Relaxed structures: Ti4CoCu3

One point defect at a time was put into Ti4CoCu3: Ti vacancy (site 1 of 3); Ti vacancy (site 2 of 3); Ti-on-Cu antisite (next to 4 Co, 4 Cu and 6 Ti). The perfect cell has 32 atoms. Its lattice was held, and the atoms relaxed.

A neutral Ti vacancy (site 1 of 3) in Ti4CoCu3 (I4mm), 32-atom cell, relaxed in r2SCAN:
31
Lattice="-4.3135 4.3135 0 -4.3135 -4.3135 0 0 4.3135 11.901" pbc="T T T"
Ti -4.366 0 0.82
Ti -6.47 2.163 0.781
Ti -2.157 2.151 0.781
Ti -4.261 4.314 0.82
Cu -2.157 0 2.241
Cu -4.314 -2.157 2.268
Cu -6.47 0 2.326
Cu -4.314 2.157 2.268
Cu -2.157 2.14 3.538
Cu -6.47 2.174 3.538
Co -4.292 0 3.74
Co -4.335 4.314 3.74
Ti -4.314 -2.157 5.01
Ti -6.47 0 5.017
Ti -2.157 0 5.019
Ti -4.314 2.157 5.01
Ti -4.318 0 6.796
Ti -4.309 4.314 6.796
Ti -6.47 2.141 6.854
Ti -2.157 2.173 6.854
Cu -6.47 4.314 8.204
Cu -4.314 2.157 8.329
Cu -4.314 6.47 8.329
Cu -2.157 4.314 8.42
Cu -4.075 0 9.638
Cu -4.552 4.313 9.638
Co -2.157 1.905 9.905
Co -6.47 2.408 9.905
Ti -4.314 2.157 10.931
Ti -4.314 6.47 10.931
Ti -2.157 4.313 10.979

A neutral Ti vacancy (site 1 of 3) in Ti4CoCu3 (I4mm), 32-atom cell, relaxed in PBEsol:
31
Lattice="-4.2871 4.2871 0 -4.2871 -4.2871 0 0 4.2871 11.7999" pbc="T T T"
Ti -4.342 0 0.808
Ti -6.431 2.139 0.765
Ti -2.144 2.148 0.765
Ti -4.232 4.287 0.808
Cu -4.287 -2.144 2.247
Cu -2.144 0 2.213
Cu -4.287 2.144 2.247
Cu -6.431 0 2.311
Cu -2.144 2.122 3.514
Cu -6.431 2.165 3.514
Co -4.264 0 3.713
Co -4.31 4.287 3.713
Ti -4.287 -2.144 4.974
Ti -6.431 0 4.976
Ti -2.144 0 4.985
Ti -4.287 2.144 4.974
Ti -4.297 0 6.736
Ti -4.277 4.287 6.736
Ti -6.431 2.124 6.791
Ti -2.144 2.164 6.791
Cu -6.431 4.287 8.119
Cu -4.287 2.144 8.257
Cu -2.144 4.287 8.349
Cu -4.287 6.431 8.257
Cu -4.041 0 9.571
Cu -4.533 4.287 9.571
Co -2.144 1.908 9.802
Co -6.431 2.379 9.802
Ti -4.287 2.144 10.852
Ti -2.144 4.287 10.891
Ti -4.287 6.431 10.852

A neutral Ti vacancy (site 1 of 3) in Ti4CoCu3 (I4mm), 32-atom cell, relaxed in r2SCAN+rVV10:
31
Lattice="-4.3007 4.3007 0 -4.3007 -4.3007 0 0 4.3007 11.8562" pbc="T T T"
Ti -4.357 0 0.814
Ti -2.15 2.146 0.779
Ti -6.451 2.155 0.779
Ti -4.244 4.301 0.814
Cu -2.15 0 2.231
Cu -4.301 -2.15 2.26
Cu -6.451 0 2.32
Cu -4.301 2.15 2.26
Cu -2.15 2.133 3.526
Cu -6.451 2.168 3.526
Co -4.279 0 3.719
Co -4.322 4.301 3.719
Ti -4.301 -2.15 4.992
Ti -6.451 0 4.999
Ti -2.15 0 5.001
Ti -4.301 2.15 4.992
Ti -4.306 0 6.773
Ti -6.451 2.133 6.831
Ti -2.15 2.168 6.831
Ti -4.296 4.301 6.773
Cu -6.451 4.301 8.172
Cu -4.301 2.15 8.299
Cu -4.301 6.451 8.299
Cu -2.15 4.301 8.392
Cu -4.063 0 9.603
Cu -4.538 4.301 9.603
Co -2.15 1.894 9.863
Co -6.451 2.406 9.863
Ti -4.301 2.15 10.891
Ti -2.15 4.301 10.938
Ti -4.301 6.451 10.891

A neutral Ti vacancy (site 2 of 3) in Ti4CoCu3 (I4mm), 32-atom cell, relaxed in r2SCAN:
{"group": "I4mm", "cell": {"a": 6.1, "c": 23.802}, "sites": [["Co", "2a", 0, 0, 0.4025], ["Co", "2a", 0, 0, 0.9148], ["Co", "4b", 0, 0.5, 0.1649], ["Cu", "2a", 0, 0, 0.1507], ["Cu", "2a", 0, 0, 0.6516], ["Cu", "4b", 0, 0.5, 0.3971], ["Cu", "8c", 0.2112, 0.2112, 0.842], ["Cu", "8c", 0.249, 0.249, 0.5993], ["Ti", "2a", 0, 0, 0.0347], ["Ti", "2a", 0, 0, 0.293], ["Ti", "2a", 0, 0, 0.5347], ["Ti", "4b", 0, 0.5, 0.0375], ["Ti", "4b", 0, 0.5, 0.2875], ["Ti", "8c", 0.2451, 0.2451, 0.2129], ["Ti", "8c", 0.2492, 0.2492, 0.46]]}

A neutral Ti vacancy (site 2 of 3) in Ti4CoCu3 (I4mm), 32-atom cell, relaxed in PBEsol:
{"group": "I4mm", "cell": {"a": 6.063, "c": 23.6}, "sites": [["Co", "2a", 0, 0, 0.4028], ["Co", "2a", 0, 0, 0.9148], ["Co", "4b", 0, 0.5, 0.1645], ["Cu", "2a", 0, 0, 0.1518], ["Cu", "2a", 0, 0, 0.6514], ["Cu", "4b", 0, 0.5, 0.3973], ["Cu", "8c", 0.2122, 0.2122, 0.8418], ["Cu", "8c", 0.2498, 0.2498, 0.5992], ["Ti", "2a", 0, 0, 0.0347], ["Ti", "2a", 0, 0, 0.2925], ["Ti", "2a", 0, 0, 0.5347], ["Ti", "4b", 0, 0.5, 0.0373], ["Ti", "4b", 0, 0.5, 0.2869], ["Ti", "8c", 0.2469, 0.2469, 0.2134], ["Ti", "8c", 0.2488, 0.2488, 0.4601]]}

A neutral Ti vacancy (site 2 of 3) in Ti4CoCu3 (I4mm), 32-atom cell, relaxed in r2SCAN+rVV10:
{"group": "I4mm", "cell": {"a": 6.082, "c": 23.712}, "sites": [["Co", "2a", 0, 0, 0.4019], ["Co", "2a", 0, 0, 0.9147], ["Co", "4b", 0, 0.5, 0.1646], ["Cu", "2a", 0, 0, 0.151], ["Cu", "2a", 0, 0, 0.6516], ["Cu", "4b", 0, 0.5, 0.3972], ["Cu", "8c", 0.2112, 0.2112, 0.842], ["Cu", "8c", 0.2492, 0.2492, 0.5994], ["Ti", "2a", 0, 0, 0.0348], ["Ti", "2a", 0, 0, 0.293], ["Ti", "2a", 0, 0, 0.5349], ["Ti", "4b", 0, 0.5, 0.0376], ["Ti", "4b", 0, 0.5, 0.2875], ["Ti", "8c", 0.2457, 0.2457, 0.213], ["Ti", "8c", 0.2491, 0.2491, 0.46]]}

A neutral Ti-on-Cu antisite (next to 4 Co, 4 Cu and 6 Ti) in Ti4CoCu3 (I4mm), 32-atom cell, relaxed in r2SCAN:
{"group": "I4mm", "cell": {"a": 6.1, "c": 23.802}, "sites": [["Co", "2a", 0, 0, 0.1576], ["Co", "2a", 0, 0, 0.6589], ["Co", "4b", 0, 0.5, 0.4096], ["Cu", "2a", 0, 0, 0.8992], ["Cu", "4b", 0, 0.5, 0.1501], ["Cu", "8c", 0.2453, 0.2453, 0.8469], ["Cu", "8c", 0.2454, 0.2454, 0.5978], ["Ti", "2a", 0, 0, 0.0402], ["Ti", "2a", 0, 0, 0.2825], ["Ti", "2a", 0, 0, 0.4024], ["Ti", "2a", 0, 0, 0.5341], ["Ti", "2a", 0, 0, 0.7827], ["Ti", "4b", 0, 0.5, 0.0362], ["Ti", "4b", 0, 0.5, 0.2876], ["Ti", "8c", 0.2422, 0.2422, 0.9636], ["Ti", "8c", 0.2498, 0.2498, 0.2107]]}

A neutral Ti-on-Cu antisite (next to 4 Co, 4 Cu and 6 Ti) in Ti4CoCu3 (I4mm), 32-atom cell, relaxed in PBEsol:
{"group": "I4mm", "cell": {"a": 6.063, "c": 23.6}, "sites": [["Co", "2a", 0, 0, 0.1577], ["Co", "2a", 0, 0, 0.6588], ["Co", "4b", 0, 0.5, 0.4096], ["Cu", "2a", 0, 0, 0.8997], ["Cu", "4b", 0, 0.5, 0.1503], ["Cu", "8c", 0.2455, 0.2455, 0.8468], ["Cu", "8c", 0.2461, 0.2461, 0.5976], ["Ti", "2a", 0, 0, 0.0393], ["Ti", "2a", 0, 0, 0.2828], ["Ti", "2a", 0, 0, 0.4033], ["Ti", "2a", 0, 0, 0.5341], ["Ti", "2a", 0, 0, 0.7826], ["Ti", "4b", 0, 0.5, 0.0358], ["Ti", "4b", 0, 0.5, 0.2874], ["Ti", "8c", 0.2433, 0.2433, 0.9636], ["Ti", "8c", 0.2497, 0.2497, 0.2109]]}

A neutral Ti-on-Cu antisite (next to 4 Co, 4 Cu and 6 Ti) in Ti4CoCu3 (I4mm), 32-atom cell, relaxed in r2SCAN+rVV10:
{"group": "I4mm", "cell": {"a": 6.082, "c": 23.712}, "sites": [["Co", "2a", 0, 0, 0.1574], ["Co", "2a", 0, 0, 0.6586], ["Co", "4b", 0, 0.5, 0.4094], ["Cu", "2a", 0, 0, 0.8995], ["Cu", "4b", 0, 0.5, 0.1502], ["Cu", "8c", 0.2445, 0.2445, 0.8469], ["Cu", "8c", 0.2456, 0.2456, 0.5978], ["Ti", "2a", 0, 0, 0.0402], ["Ti", "2a", 0, 0, 0.2826], ["Ti", "2a", 0, 0, 0.4018], ["Ti", "2a", 0, 0, 0.5343], ["Ti", "2a", 0, 0, 0.7826], ["Ti", "4b", 0, 0.5, 0.0363], ["Ti", "4b", 0, 0.5, 0.2876], ["Ti", "8c", 0.2426, 0.2426, 0.9636], ["Ti", "8c", 0.2497, 0.2497, 0.2107]]}
